Relaxed structures: Mg2SnSiN4

One point defect at a time was put into Mg2SnSiN4: Mg-on-Si antisite; Sn vacancy; N interstitial. The perfect cell has 32 atoms. Its lattice was held, and the atoms relaxed.

A neutral Mg-on-Si antisite in Mg2SnSiN4 (I-4), 32-atom cell, spin-polarized, relaxed in LDA (VASP):
{"group": "I-4", "cell": {"a": 6.604, "c": 17.515}, "sites": [["Mg", "2b", 0, 0, 0.5], ["Mg", "4e", 0, 0, 0.2554], ["Mg", "4f", 0, 0.5, 0.5013], ["Mg", "8g", 0.245, 0.752, 0.8721], ["N", "8g", 0.0005, 0.7819, 0.9428], ["N", "8g", 0.0019, 0.2734, 0.1984], ["N", "8g", 0.0022, 0.7508, 0.4344], ["N", "8g", 0.0038, 0.717, 0.6931], ["Si", "2a", 0, 0, 0], ["Si", "2c", 0, 0.5, 0.25], ["Si", "2d", 0, 0.5, 0.75], ["Sn", "8g", 0.2421, 0.7529, 0.1269]]}

A neutral Sn vacancy in Mg2SnSiN4 (I-4), 32-atom cell, spin-polarized, relaxed in LDA (VASP):
{"group": "I-4", "cell": {"a": 6.604, "c": 17.515}, "sites": [["Mg", "4e", 0, 0, 0.2471], ["Mg", "4f", 0, 0.5, 0.5031], ["Mg", "8g", 0.2417, 0.2526, 0.8727], ["N", "8g", 0.0235, 0.7467, 0.4331], ["N", "8g", 0.0279, 0.2525, 0.1806], ["N", "8g", 0.0324, 0.2204, 0.6726], ["N", "8g", 0.0339, 0.753, 0.9313], ["Si", "8g", 0.2441, 0.2557, 0.1233], ["Sn", "2a", 0, 0, 0], ["Sn", "2b", 0, 0, 0.5], ["Sn", "2c", 0, 0.5, 0.25]]}

A neutral N interstitial in Mg2SnSiN4 (I-4), 32-atom cell, spin-polarized, relaxed in LDA (VASP):
33
Lattice="-4.6699 -4.6699 0 4.6699 -4.6699 0 4.6699 0 8.7576" pbc="T T T"
Mg -0.116 -4.832 0.044
Si -2.191 -6.92 0.197
N -1.327 -3.39 0.928
N 1.303 -6.072 0.962
N 1.382 -1.213 1.049
N 3.513 -3.333 1.084
Sn 2.315 -4.684 2.068
Mg 0.012 -2.355 2.059
Sn -2.326 -4.572 2.248
Mg 0.066 -6.992 2.291
N 3.627 -5.724 3.269
N 0.987 -3.682 3.262
N -1.055 -5.689 3.391
N 1.044 -8.293 3.47
Mg 2.25 -2.382 4.212
Si 0 -4.652 4.314
Si 4.618 -4.711 4.293
Mg 2.366 -6.974 4.365
N 5.638 -5.785 5.231
N 3.516 -3.684 5.192
N 3.647 -8.314 5.32
N 1.021 -5.683 5.294
Sn 4.519 -2.32 6.328
Mg 6.983 -4.769 6.375
Sn 4.672 -7.027 6.526
Mg 2.329 -4.7 6.525
N 5.505 -3.782 7.346
N 3.294 -6.075 7.708
N 1.314 -3.381 7.699
N 3.362 -1.311 7.715
N 6.024 -3.452 8.531
Mg 0.041 -4.668 8.733
Si 2.329 -2.371 8.704
